Computed properties of LiPOS (P3m1)

This crystal was derived from LiVOS (P3m1; itself made from LiVS2 by substitution) by replacing V by P.

How was it computed?
We optimised the atoms and lattice with plane-wave PBEsol, keeping the symmetry. We then ran the hybrid HSE06 and r2SCAN on the result. For comparison we relaxed it with the machine-learned potential PET-OMat-S.

Computing times, on virtual CPUs of a shared Intel Xeon (Granite Rapids) server
Method | k-points | One run
PBEsol | 15×15×6 | 26 s on 1 CPU
r2SCAN | 15×15×6 | 33 s on 1 CPU
HSE06 | 8×8×4 | 2 min on 1 CPU
PET-OMat-S | n/a | under 1 s on 1 CPU
One run is the wall time to compute the 4-atom cell from scratch, at fixed geometry with those k-points, plus any analysis of its bands, orbitals and charges, which differs between methods.

A machine-learned potential finds that this structure, once disturbed, distorts and gains at least 503 meV per atom. The HSE06 k-mesh misses a band edge, which was reached by a step of 0.12 eV along the PBEsol bands. The formation energy's elemental references include orthorhombic P and the S8 molecule. In PBEsol, the conduction edge lies off the points of symmetry and was only roughly located, which at times puts the electron mass 10% or more off.

Where are the atoms?
The crystal is trigonal (P3m1). Its primitive cell in extended XYZ format, in Å:
4
Lattice="3.2043 0 0 -1.6021 2.775 0 0 0 5.7035" pbc="T T T"
Li 0 0 2.59
O 1.602 0.925 1.317
S 0 1.85 4.455
P 0 0 0.194

Li has 3 O at 2.25, 1 P at 2.40 and 3 S at 2.63 Å.

What does the calculation predict?
Property | Method and value
Band gap (eV) | PBEsol gives 1.40, HSE06 gives 2.14, r2SCAN gives 1.64
Formation energy (eV/atom) | PBEsol gives −0.772
Volume per atom (Å³) | PBEsol gives 12.68, PET-OMat-S gives 13.31
Harmonic-mean electron mass (m_e) | PBEsol gives 0.327

In PBEsol the gap is indirect; the valence edge is mainly O p, P s and S p.

What is known of its stability?
At 0 K, PET-OMat-S finds it unstable, with imaginary vibration at the zone centre (down to 277i cm⁻¹).